Computed properties of Li2TaO3 (C2/m)

The starting structure is a calculated one from the Alexandria database (agm002156554).

How was it computed?
HSE06: hybrid DFT (VASP), gave the structure
r2SCAN: meta-GGA DFT (VASP), relaxed for itself
SevenNet-0: machine-learned potential, relaxed for itself

Computing times, on virtual CPUs of a shared AMD EPYC server
Method | k-points | One run
HSE06 (VASP) | 3×3×3 | 12 min on 8 CPUs
r2SCAN (VASP) | 6×6×5 | 4.6 min on 1 CPU
LAK (VASP) | 6×6×5 | 6.2 min on 1 CPU
TASK (VASP) | 6×6×5 | 4.4 min on 1 CPU
SevenNet-0 | n/a | under 1 s on 1 CPU
One run is the wall time to compute the 12-atom cell from scratch, at fixed geometry with those k-points, plus any analysis of its bands, orbitals and charges, which differs between methods. Semilocal runs correct the energies, forces and stresses of HSE06 (VASP) for a coarse k-mesh, and a single run's time leaves them out.

The HSE06 k-mesh is coarse, which can put its gap about 0.05 eV off.

Where are the atoms?
data_Li2TaO3
_symmetry_space_group_name_H-M 'C2/m'
_symmetry_Int_Tables_number 12
_cell_length_a 5.234
_cell_length_b 8.765
_cell_length_c 5.263
_cell_angle_alpha 90
_cell_angle_beta 108.35
_cell_angle_gamma 90
loop_
_atom_site_label
_atom_site_fract_x
_atom_site_fract_y
_atom_site_fract_z
Li1 0 0 0
Li2 0 0.5 0.5
Li3 0 0.344 0
O1 0.7463 0 0.2354
O2 0.2358 0.1742 0.2755
Ta1 0 0.15 0.5

What does the calculation predict?
Property | Method and value
Band gap (eV) | HSE06 gives 1.50, r2SCAN gives 0.66
Formation energy (eV/atom) | HSE06 gives −2.477, r2SCAN gives −2.613, SevenNet-0 gives −2.406
Volume per atom (Å³) | HSE06 gives 9.55, r2SCAN gives 9.54, SevenNet-0 gives 9.81
Bulk modulus (GPa) | SevenNet-0 gives 95
Harmonic-mean electron mass (m_e) | r2SCAN gives 1.651
Harmonic-mean hole mass (m_e) | r2SCAN gives 1.66

In HSE06 the gap is indirect. Local-orbital LDA in the program SIESTA disagrees on the band gap, giving 0.13 eV. PBEsol in the program Quantum ESPRESSO disagrees on the band gap, giving 0.22 eV.

What is known of its stability?
At 0 K, PBEsol in the program Quantum ESPRESSO finds no imaginary vibration at the zone centre.